Relaxed structures: Sr2NBr

In Sr2NBr, every N atom was replaced by P or As. Each began in the structure of Sr2NBr, and the atoms and the lattice relaxed within its symmetry.

Sr2NBr (R-3m), relaxed in PBEsol (VASP):
{"group": "R-3m", "cell": {"a": 3.892, "c": 21.833}, "sites": [["Br", "3a", 0, 0, 0], ["N", "3b", 0, 0, 0.5], ["Sr", "6c", 0, 0, 0.2276]]}

Sr2NBr (R-3m), relaxed in WC (SIESTA):
{"group": "R-3m", "cell": {"a": 3.881, "c": 21.956}, "sites": [["Br", "3a", 0, 0, 0], ["N", "3b", 0, 0, 0.5], ["Sr", "6c", 0, 0, 0.2275]]}

Sr2AsBr (R-3m), relaxed in WC (SIESTA):
{"group": "R-3m", "cell": {"a": 4.509, "c": 21.877}, "sites": [["As", "3b", 0, 0, 0.5], ["Br", "3a", 0, 0, 0], ["Sr", "6c", 0, 0, 0.2384]]}
